Relaxed structures: C6H12O2

In C6H12O2, every O atom was replaced by S, Se or Te. Each began in the structure of C6H12O2, and the atoms and the lattice relaxed within its symmetry.

C6H12O2 (P-1), relaxed in r2SCAN+D3(BJ):
{"group": "P-1", "cell": {"a": 4.631, "b": 7.471, "c": 9.823, "alpha": 99.76, "beta": 96.41, "gamma": 98.34}, "sites": [["C", "2i", 0.0402, 0.3195, 0.1484], ["C", "2i", 0.0779, 0.5449, 0.7465], ["C", "2i", 0.1571, 0.5706, 0.3654], ["C", "2i", 0.1994, 0.7811, 0.9695], ["C", "2i", 0.2727, 0.0622, 0.6938], ["C", "2i", 0.4357, 0.1915, 0.6171], ["H", "2i", 0.0582, 0.0007, 0.6348], ["H", "2i", 0.0644, 0.6518, 0.4474], ["H", "2i", 0.1182, 0.8819, 0.0431], ["H", "2i", 0.1364, 0.2213, 0.2031], ["H", "2i", 0.1938, 0.4542, 0.8011], ["H", "2i", 0.2202, 0.3933, 0.1058], ["H", "2i", 0.2414, 0.6199, 0.6952], ["H", "2i", 0.2512, 0.132, 0.7979], ["H", "2i", 0.2859, 0.6848, 0.0286], ["H", "2i", 0.2972, 0.4856, 0.4126], ["H", "2i", 0.3832, 0.8538, 0.9291], ["H", "2i", 0.4017, 0.953, 0.7047], ["O", "2i", 0.3371, 0.6973, 0.2999], ["O", "2i", 0.3759, 0.1966, 0.4943]]}

C6H12O2 (P-1), relaxed in HSE06+D3(BJ):
{"group": "P-1", "cell": {"a": 4.701, "b": 7.661, "c": 9.991, "alpha": 100.46, "beta": 95.13, "gamma": 100.09}, "sites": [["C", "2i", 0.056, 0.3229, 0.1434], ["C", "2i", 0.0589, 0.5491, 0.7494], ["C", "2i", 0.1725, 0.5651, 0.3612], ["C", "2i", 0.1815, 0.7821, 0.9696], ["C", "2i", 0.2664, 0.0619, 0.689], ["C", "2i", 0.4268, 0.1952, 0.6169], ["H", "2i", 0.0534, 0.0005, 0.6323], ["H", "2i", 0.0781, 0.6402, 0.4436], ["H", "2i", 0.0994, 0.8775, 0.0441], ["H", "2i", 0.1571, 0.2298, 0.1941], ["H", "2i", 0.1736, 0.4607, 0.7989], ["H", "2i", 0.2199, 0.6269, 0.6993], ["H", "2i", 0.2291, 0.3998, 0.0993], ["H", "2i", 0.2475, 0.1253, 0.7936], ["H", "2i", 0.2748, 0.6917, 0.0258], ["H", "2i", 0.307, 0.4822, 0.4054], ["H", "2i", 0.3581, 0.8591, 0.9279], ["H", "2i", 0.3927, 0.9558, 0.6933], ["O", "2i", 0.3526, 0.6931, 0.3007], ["O", "2i", 0.3699, 0.2018, 0.4977]]}

C6H12S2 (P-1), relaxed in r2SCAN+D3(BJ):
{"group": "P-1", "cell": {"a": 4.466, "b": 9.442, "c": 10.287, "alpha": 111.49, "beta": 99.58, "gamma": 91.6}, "sites": [["C", "2i", 0.0579, 0.1065, 0.2831], ["C", "2i", 0.0721, 0.7704, 0.6034], ["C", "2i", 0.164, 0.3344, 0.522], ["C", "2i", 0.1863, 0.9757, 0.8484], ["C", "2i", 0.271, 0.6825, 0.1212], ["C", "2i", 0.42, 0.6256, 0.2318], ["H", "2i", 0.0371, 0.6312, 0.0787], ["H", "2i", 0.063, 0.4303, 0.5915], ["H", "2i", 0.101, 0.0675, 0.9296], ["H", "2i", 0.157, 0.0246, 0.3267], ["H", "2i", 0.1928, 0.6973, 0.6518], ["H", "2i", 0.2429, 0.8232, 0.5659], ["H", "2i", 0.2446, 0.159, 0.2544], ["H", "2i", 0.2735, 0.8065, 0.1625], ["H", "2i", 0.2755, 0.8955, 0.896], ["H", "2i", 0.3481, 0.3803, 0.4865], ["H", "2i", 0.3774, 0.0255, 0.8207], ["H", "2i", 0.3938, 0.6488, 0.0324], ["S", "2i", 0.3326, 0.2351, 0.6322], ["S", "2i", 0.3547, 0.4478, 0.2181]]}

C6H12S2 (P-1), relaxed in HSE06+D3(BJ):
{"group": "P-1", "cell": {"a": 4.528, "b": 9.504, "c": 10.265, "alpha": 111.4, "beta": 99.92, "gamma": 91.29}, "sites": [["C", "2i", 0.0565, 0.1082, 0.2854], ["C", "2i", 0.0698, 0.7695, 0.6012], ["C", "2i", 0.1641, 0.3346, 0.5233], ["C", "2i", 0.184, 0.9738, 0.8458], ["C", "2i", 0.2745, 0.6834, 0.1212], ["C", "2i", 0.4236, 0.6261, 0.2312], ["H", "2i", 0.0445, 0.6317, 0.0776], ["H", "2i", 0.0639, 0.429, 0.5934], ["H", "2i", 0.0981, 0.0645, 0.9267], ["H", "2i", 0.1563, 0.0272, 0.3293], ["H", "2i", 0.1917, 0.6972, 0.6498], ["H", "2i", 0.2357, 0.8212, 0.5623], ["H", "2i", 0.2393, 0.1598, 0.2559], ["H", "2i", 0.2739, 0.8064, 0.1635], ["H", "2i", 0.275, 0.8951, 0.8942], ["H", "2i", 0.3414, 0.3812, 0.4868], ["H", "2i", 0.3706, 0.0242, 0.8182], ["H", "2i", 0.3966, 0.6517, 0.0331], ["S", "2i", 0.3368, 0.236, 0.632], ["S", "2i", 0.3648, 0.4495, 0.2161]]}

C6H12Se2 (P-1), relaxed in r2SCAN+D3(BJ):
{"group": "P-1", "cell": {"a": 4.42, "b": 9.613, "c": 10.869, "alpha": 114.3, "beta": 98.78, "gamma": 91.74}, "sites": [["C", "2i", 0.0618, 0.1022, 0.2773], ["C", "2i", 0.0731, 0.7735, 0.6116], ["C", "2i", 0.1592, 0.329, 0.5144], ["C", "2i", 0.1773, 0.9824, 0.8523], ["C", "2i", 0.2778, 0.6783, 0.1258], ["C", "2i", 0.4179, 0.6266, 0.2315], ["H", "2i", 0.0425, 0.6257, 0.0813], ["H", "2i", 0.0577, 0.4243, 0.5856], ["H", "2i", 0.0844, 0.0732, 0.932], ["H", "2i", 0.1565, 0.0211, 0.3165], ["H", "2i", 0.1835, 0.6986, 0.6546], ["H", "2i", 0.2553, 0.1543, 0.2537], ["H", "2i", 0.256, 0.8255, 0.5818], ["H", "2i", 0.2658, 0.9031, 0.8944], ["H", "2i", 0.2786, 0.8026, 0.1667], ["H", "2i", 0.3559, 0.3747, 0.4878], ["H", "2i", 0.3724, 0.0349, 0.8305], ["H", "2i", 0.4084, 0.6428, 0.0416], ["Se", "2i", 0.323, 0.2176, 0.6211], ["Se", "2i", 0.3463, 0.4337, 0.2118]]}

C6H12Se2 (P-1), relaxed in HSE06+D3(BJ):
{"group": "P-1", "cell": {"a": 4.457, "b": 9.623, "c": 10.827, "alpha": 114.16, "beta": 98.98, "gamma": 91.56}, "sites": [["C", "2i", 0.059, 0.1027, 0.2787], ["C", "2i", 0.072, 0.7727, 0.6103], ["C", "2i", 0.1597, 0.3288, 0.5151], ["C", "2i", 0.1774, 0.981, 0.8511], ["C", "2i", 0.2821, 0.6797, 0.1257], ["C", "2i", 0.4204, 0.6278, 0.2319], ["H", "2i", 0.0498, 0.6266, 0.0798], ["H", "2i", 0.0594, 0.4239, 0.5866], ["H", "2i", 0.0852, 0.0717, 0.9306], ["H", "2i", 0.1517, 0.0214, 0.3181], ["H", "2i", 0.1817, 0.698, 0.6536], ["H", "2i", 0.2516, 0.1535, 0.2548], ["H", "2i", 0.2527, 0.8234, 0.5794], ["H", "2i", 0.265, 0.902, 0.8938], ["H", "2i", 0.2805, 0.8035, 0.167], ["H", "2i", 0.3524, 0.3747, 0.4877], ["H", "2i", 0.371, 0.0333, 0.8296], ["H", "2i", 0.4143, 0.6454, 0.0425], ["Se", "2i", 0.3246, 0.2179, 0.621], ["Se", "2i", 0.3496, 0.4361, 0.2121]]}

C6H12Te2 (P-1), relaxed in r2SCAN+D3(BJ):
{"group": "P-1", "cell": {"a": 4.443, "b": 8.407, "c": 12.514, "alpha": 86.61, "beta": 83.02, "gamma": 82.87}, "sites": [["C", "2i", 0.1386, 0.5128, 0.2821], ["C", "2i", 0.1478, 0.7088, 0.1174], ["C", "2i", 0.1555, 0.815, 0.6698], ["C", "2i", 0.2207, 0.9779, 0.6955], ["C", "2i", 0.3127, 0.8414, 0.0577], ["C", "2i", 0.3137, 0.6299, 0.2099], ["H", "2i", 0.0316, 0.0668, 0.6749], ["H", "2i", 0.0835, 0.2429, 0.8508], ["H", "2i", 0.0894, 0.4339, 0.6866], ["H", "2i", 0.1217, 0.6181, 0.0608], ["H", "2i", 0.197, 0.8936, 0.9896], ["H", "2i", 0.2443, 0.987, 0.7808], ["H", "2i", 0.2572, 0.4653, 0.3506], ["H", "2i", 0.3266, 0.938, 0.1111], ["H", "2i", 0.36, 0.7238, 0.261], ["H", "2i", 0.4252, 0.0115, 0.6463], ["H", "2i", 0.4546, 0.2037, 0.9739], ["H", "2i", 0.4628, 0.4294, 0.8219], ["Te", "2i", 0.074, 0.3031, 0.2011], ["Te", "2i", 0.2606, 0.7287, 0.523]]}

C6H12Te2 (P-1), relaxed in rVV10:
{"group": "P-1", "cell": {"a": 4.42, "b": 8.441, "c": 12.432, "alpha": 86.78, "beta": 83.01, "gamma": 81.92}, "sites": [["C", "2i", 0.1288, 0.5117, 0.282], ["C", "2i", 0.1395, 0.7082, 0.1155], ["C", "2i", 0.1636, 0.8181, 0.6691], ["C", "2i", 0.2278, 0.9813, 0.6942], ["C", "2i", 0.3056, 0.6279, 0.2096], ["C", "2i", 0.3062, 0.84, 0.0556], ["H", "2i", 0.0342, 0.0716, 0.6741], ["H", "2i", 0.0961, 0.2416, 0.8531], ["H", "2i", 0.104, 0.4342, 0.6869], ["H", "2i", 0.1153, 0.6172, 0.0577], ["H", "2i", 0.1882, 0.8936, 0.9869], ["H", "2i", 0.2479, 0.4633, 0.3516], ["H", "2i", 0.2556, 0.9912, 0.7803], ["H", "2i", 0.3206, 0.9366, 0.11], ["H", "2i", 0.3504, 0.722, 0.2619], ["H", "2i", 0.4331, 0.0142, 0.6436], ["H", "2i", 0.4578, 0.2071, 0.9768], ["H", "2i", 0.4667, 0.433, 0.8222], ["Te", "2i", 0.0681, 0.2992, 0.1986], ["Te", "2i", 0.2666, 0.7293, 0.5195]]}

C6H12Te2 (P-1), relaxed in HSE06+D3(BJ):
{"group": "P-1", "cell": {"a": 4.42, "b": 8.401, "c": 12.392, "alpha": 86.38, "beta": 83.11, "gamma": 82.97}, "sites": [["C", "2i", 0.1368, 0.5113, 0.2834], ["C", "2i", 0.1479, 0.7074, 0.1173], ["C", "2i", 0.157, 0.815, 0.6679], ["C", "2i", 0.2202, 0.9783, 0.6928], ["C", "2i", 0.3128, 0.6283, 0.2107], ["C", "2i", 0.3132, 0.8398, 0.057], ["H", "2i", 0.0277, 0.0655, 0.6724], ["H", "2i", 0.0839, 0.2441, 0.8511], ["H", "2i", 0.0921, 0.4356, 0.6855], ["H", "2i", 0.1205, 0.6172, 0.0602], ["H", "2i", 0.1961, 0.8923, 0.9883], ["H", "2i", 0.2461, 0.9878, 0.7787], ["H", "2i", 0.2555, 0.4646, 0.3529], ["H", "2i", 0.3283, 0.9363, 0.1106], ["H", "2i", 0.3594, 0.722, 0.2621], ["H", "2i", 0.4234, 0.0134, 0.6425], ["H", "2i", 0.4535, 0.205, 0.9752], ["H", "2i", 0.4628, 0.4309, 0.8209], ["Te", "2i", 0.0741, 0.3025, 0.2028], ["Te", "2i", 0.2671, 0.7276, 0.5215]]}
